Relaxed structures: Fe2Al3Si

In Fe2Al3Si, every Si atom was replaced by Ga or Sn. Each began in the structure of Fe2Al3Si, and the atoms and the lattice relaxed within its symmetry.

Fe2Al3Si (Fd-3m), relaxed in r2SCAN (our DFT code):
{"group": "Fd-3m", "origin": 2, "cell": {"a": 10.666}, "sites": [["Al", "48f", 0.0777, 0.375, 0.875], ["Fe", "32e", 0.0357, 0.0357, 0.2143], ["Si", "16c", 0, 0, 0]]}

Fe2Al3Si (Fd-3m), relaxed in PBEsol (our DFT code):
{"group": "Fd-3m", "origin": 2, "cell": {"a": 10.658}, "sites": [["Al", "48f", 0.0762, 0.375, 0.875], ["Fe", "32e", 0.0355, 0.0355, 0.2145], ["Si", "16c", 0, 0, 0]]}

Fe2Al3Si (Fd-3m), relaxed in BEEF-vdW (VASP):
{"group": "Fd-3m", "origin": 2, "cell": {"a": 10.745}, "sites": [["Al", "48f", 0.0755, 0.375, 0.875], ["Fe", "32e", 0.0351, 0.0351, 0.2149], ["Si", "16c", 0, 0, 0]]}

Fe2Al3Si (Fd-3m), relaxed in HSE06 (our DFT code):
{"group": "Fd-3m", "origin": 2, "cell": {"a": 10.627}, "sites": [["Al", "48f", 0.0771, 0.375, 0.875], ["Fe", "32e", 0.036, 0.036, 0.214], ["Si", "16c", 0, 0, 0]]}

Fe2Al3Si (Fd-3m), relaxed in HISS (our DFT code):
{"group": "Fd-3m", "origin": 2, "cell": {"a": 10.575}, "sites": [["Al", "48f", 0.0774, 0.375, 0.875], ["Fe", "32e", 0.0365, 0.0365, 0.2135], ["Si", "16c", 0, 0, 0]]}

Fe2Al3Ga (Fd-3m), relaxed in PBEsol (our DFT code):
{"group": "Fd-3m", "origin": 2, "cell": {"a": 10.817}, "sites": [["Al", "48f", 0.0749, 0.375, 0.875], ["Fe", "32e", 0.032, 0.032, 0.218], ["Ga", "16c", 0, 0, 0]]}

Fe2Al3Ga (Fd-3m), relaxed in BEEF-vdW (VASP):
{"group": "Fd-3m", "origin": 2, "cell": {"a": 10.934}, "sites": [["Al", "48f", 0.0738, 0.375, 0.875], ["Fe", "32e", 0.0312, 0.0312, 0.2188], ["Ga", "16c", 0, 0, 0]]}

Fe2Al3Ga (Fd-3m), relaxed in HSE06 (our DFT code):
{"group": "Fd-3m", "origin": 2, "cell": {"a": 10.802}, "sites": [["Al", "48f", 0.0755, 0.375, 0.875], ["Fe", "32e", 0.0322, 0.0322, 0.2178], ["Ga", "16c", 0, 0, 0]]}

Fe2Al3Ga (Fd-3m), relaxed in HISS (our DFT code):
{"group": "Fd-3m", "origin": 2, "cell": {"a": 10.757}, "sites": [["Al", "48f", 0.0763, 0.375, 0.875], ["Fe", "32e", 0.033, 0.033, 0.217], ["Ga", "16c", 0, 0, 0]]}

Fe2Al3Sn (Fd-3m), relaxed in PBEsol (our DFT code):
{"group": "Fd-3m", "origin": 2, "cell": {"a": 11.185}, "sites": [["Al", "48f", 0.0665, 0.375, 0.875], ["Fe", "32e", 0.0248, 0.0248, 0.2252], ["Sn", "16c", 0, 0, 0]]}

Fe2Al3Sn (Fd-3m), relaxed in BEEF-vdW (VASP):
{"group": "Fd-3m", "origin": 2, "cell": {"a": 11.317}, "sites": [["Al", "48f", 0.0655, 0.375, 0.875], ["Fe", "32e", 0.024, 0.024, 0.226], ["Sn", "16c", 0, 0, 0]]}

Fe2Al3Sn (Fd-3m), relaxed in HSE06 (our DFT code):
{"group": "Fd-3m", "origin": 2, "cell": {"a": 11.15}, "sites": [["Al", "48f", 0.0662, 0.375, 0.875], ["Fe", "32e", 0.0251, 0.0251, 0.2249], ["Sn", "16c", 0, 0, 0]]}

Fe2Al3Sn (Fd-3m), relaxed in HISS (our DFT code):
{"group": "Fd-3m", "origin": 2, "cell": {"a": 11.091}, "sites": [["Al", "48f", 0.0668, 0.375, 0.875], ["Fe", "32e", 0.0267, 0.0267, 0.2233], ["Sn", "16c", 0, 0, 0]]}

Fe2Al3Ga (Fd-3m), held on the lattice of Fe2Al3Si, relaxed in r2SCAN (our DFT code):
{"group": "Fd-3m", "origin": 2, "cell": {"a": 10.666}, "sites": [["Al", "48f", 0.0745, 0.375, 0.875], ["Fe", "32e", 0.0322, 0.0322, 0.2178], ["Ga", "16c", 0, 0, 0]]}

Fe2Al3Ga (Fd-3m), held on the lattice of Fe2Al3Si, relaxed in PBEsol (our DFT code):
{"group": "Fd-3m", "origin": 2, "cell": {"a": 10.658}, "sites": [["Al", "48f", 0.0737, 0.375, 0.875], ["Fe", "32e", 0.0321, 0.0321, 0.2179], ["Ga", "16c", 0, 0, 0]]}

Fe2Al3Ga (Fd-3m), held on the lattice of Fe2Al3Si, relaxed in BEEF-vdW (VASP):
{"group": "Fd-3m", "origin": 2, "cell": {"a": 10.745}, "sites": [["Al", "48f", 0.0725, 0.375, 0.875], ["Fe", "32e", 0.0314, 0.0314, 0.2186], ["Ga", "16c", 0, 0, 0]]}

Fe2Al3Ga (Fd-3m), held on the lattice of Fe2Al3Si, relaxed in HSE06 (our DFT code):
{"group": "Fd-3m", "origin": 2, "cell": {"a": 10.626}, "sites": [["Al", "48f", 0.074, 0.375, 0.875], ["Fe", "32e", 0.0321, 0.0321, 0.2179], ["Ga", "16c", 0, 0, 0]]}

Fe2Al3Ga (Fd-3m), held on the lattice of Fe2Al3Si, relaxed in HISS (our DFT code):
{"group": "Fd-3m", "origin": 2, "cell": {"a": 10.575}, "sites": [["Al", "48f", 0.0745, 0.375, 0.875], ["Fe", "32e", 0.0327, 0.0327, 0.2173], ["Ga", "16c", 0, 0, 0]]}
